Relaxed structures: Zr3TiNb2N6

One point defect at a time was put into Zr3TiNb2N6: Zr vacancy (site 3 of 3); O interstitial. The perfect cell has 24 atoms. Its lattice was held, and the atoms relaxed.

Zr3TiNb2N6 (P1), relaxed in r2SCAN:
24
Lattice="0 6.3206 0 1.8401 3.1603 -5.2094 -8.1722 -1.5801 0.0383" pbc="T T T"
N -6.284 1.58 -5.071
N -6.284 4.741 -5.071
Zr 0.367 4.74 -4.764
Zr 0.367 7.901 -4.764
N -1.182 3.16 -4.308
N -1.182 6.321 -4.308
Zr -2.748 1.58 -3.889
Zr -2.748 4.741 -3.889
N -4.325 3.161 -3.461
N -4.325 6.321 -3.461
Ti -5.715 1.581 -2.945
Ti -5.715 4.741 -2.945
N -7.17 3.16 -2.623
N -7.17 6.32 -2.623
Nb -0.505 3.159 -2.104
Nb -0.505 6.32 -2.104
N -2.083 1.58 -1.734
N -2.083 4.74 -1.734
Zr -3.652 3.16 -1.307
Zr -3.652 6.321 -1.307
N -5.201 1.58 -0.887
N -5.201 4.74 -0.887
Nb -6.747 0 -0.499
Nb -6.747 3.161 -0.499

Zr3TiNb2N6 (P1), relaxed in PBEsol:
24
Lattice="0 6.2776 0 1.8215 3.1388 -5.1527 -8.1271 -1.5694 0.0247" pbc="T T T"
N -6.25 1.569 -5.056
N -6.25 4.708 -5.056
Zr 0.357 4.708 -4.708
Zr 0.357 7.847 -4.708
N -1.182 3.139 -4.26
N -1.182 6.277 -4.26
Zr -2.739 1.57 -3.856
Zr -2.739 4.708 -3.856
N -4.318 3.139 -3.434
N -4.318 6.278 -3.434
Ti -5.706 1.569 -2.933
Ti -5.706 4.708 -2.933
N -7.143 3.139 -2.581
N -7.143 6.278 -2.581
Nb -0.527 3.139 -2.106
Nb -0.527 6.278 -2.106
N -2.065 1.569 -1.719
N -2.065 4.708 -1.719
Zr -3.63 3.139 -1.298
Zr -3.63 6.278 -1.298
N -5.172 1.569 -0.89
N -5.172 4.708 -0.89
Nb -6.676 -0.001 -0.477
Nb -6.676 3.138 -0.477

A neutral Zr vacancy (site 3 of 3) in Zr3TiNb2N6 (P1), 24-atom cell, relaxed in r2SCAN:
23
Lattice="0 6.3206 0 1.8401 3.1603 -5.2094 -8.1722 -1.5801 0.0383" pbc="T T T"
N -6.294 4.756 -5.097
N -6.311 1.572 -5.05
Zr 0.3 4.775 -4.819
Zr 0.347 7.869 -4.783
N -1.21 3.158 -4.339
N -1.167 6.322 -4.193
Zr -2.741 1.581 -3.878
Zr -2.756 4.728 -3.875
N -4.322 3.156 -3.521
N -4.3 6.323 -3.436
Ti -5.72 1.7 -2.924
Ti -5.711 4.654 -2.898
N -7.182 3.129 -2.635
N -7.145 6.344 -2.641
Nb -0.56 3.15 -2.127
Nb -0.384 6.301 -2.086
N -2.009 1.511 -1.764
N -2.026 4.811 -1.75
Zr -3.675 6.313 -1.308
N -5.236 1.53 -0.884
N -5.23 4.786 -0.868
Nb -6.842 0 -0.512
Nb -6.666 3.182 -0.495

A neutral Zr vacancy (site 3 of 3) in Zr3TiNb2N6 (P1), 24-atom cell, relaxed in PBEsol:
23
Lattice="0 6.2776 0 1.8215 3.1388 -5.1527 -8.1271 -1.5694 0.0247" pbc="T T T"
N -6.262 4.724 -5.074
N -6.277 1.557 -5.031
Zr 0.303 4.738 -4.751
Zr 0.333 7.819 -4.727
N -1.205 3.138 -4.282
N -1.173 6.279 -4.159
Zr -2.738 1.573 -3.847
Zr -2.748 4.698 -3.847
N -4.312 3.136 -3.485
N -4.302 6.278 -3.417
Ti -5.705 1.66 -2.914
Ti -5.695 4.639 -2.892
N -7.146 3.113 -2.595
N -7.118 6.301 -2.606
Nb -0.572 3.134 -2.122
Nb -0.412 6.265 -2.082
N -2 1.512 -1.745
N -2.016 4.766 -1.736
Zr -3.649 6.272 -1.296
N -5.2 1.534 -0.883
N -5.194 4.738 -0.872
Nb -6.769 -0.002 -0.496
Nb -6.613 3.154 -0.48

A neutral O interstitial in Zr3TiNb2N6 (P1), 24-atom cell, relaxed in r2SCAN:
25
Lattice="0 6.3206 0 1.8401 3.1603 -5.2094 -8.1722 -1.5801 0.0383" pbc="T T T"
N -6.281 4.723 -5.098
N -6.353 1.598 -5.003
Zr 0.355 4.741 -4.77
Zr 0.378 7.897 -4.737
N -1.118 2.999 -4.125
N -1.103 6.477 -4.115
Zr -2.701 1.58 -3.885
Zr -2.769 4.744 -3.902
N -4.319 6.297 -3.452
N -4.295 3.18 -3.441
Ti -5.74 1.614 -2.998
Ti -5.764 4.683 -2.998
N -7.159 3.159 -2.657
N -7.17 6.305 -2.576
Nb -0.473 3.219 -2.099
Nb -0.446 6.288 -2.046
N -1.846 1.592 -1.892
N -2.151 4.751 -1.758
Zr -3.667 3.186 -1.339
Zr -3.692 6.295 -1.349
N -5.492 1.581 -1.031
N -5.158 4.738 -0.944
Nb -6.751 3.251 -0.495
Nb -6.735 -0.083 -0.44
O -3.375 1.575 -0.242

A neutral O interstitial in Zr3TiNb2N6 (P1), 24-atom cell, relaxed in PBEsol:
25
Lattice="0 6.2776 0 1.8215 3.1388 -5.1527 -8.1271 -1.5694 0.0247" pbc="T T T"
N -6.245 4.696 -5.068
N -6.309 1.583 -5.005
Zr 0.359 4.708 -4.711
Zr 0.369 7.846 -4.694
N -1.122 2.981 -4.085
N -1.109 6.432 -4.08
Zr -2.761 4.713 -3.859
Zr -2.709 7.844 -3.856
N -4.284 3.156 -3.419
N -4.317 6.255 -3.424
Ti -5.724 1.596 -3.003
Ti -5.737 4.665 -2.985
N -7.122 3.141 -2.606
N -7.147 6.263 -2.547
Nb -0.489 3.199 -2.086
Nb -0.481 6.239 -2.051
N -1.837 1.584 -1.874
N -2.131 4.712 -1.74
Zr -3.656 3.17 -1.332
Zr -3.673 6.248 -1.342
N -5.445 1.563 -1.016
N -5.145 4.711 -0.937
Nb -6.679 3.214 -0.461
Nb -6.681 -0.071 -0.43
O -3.34 1.565 -0.241
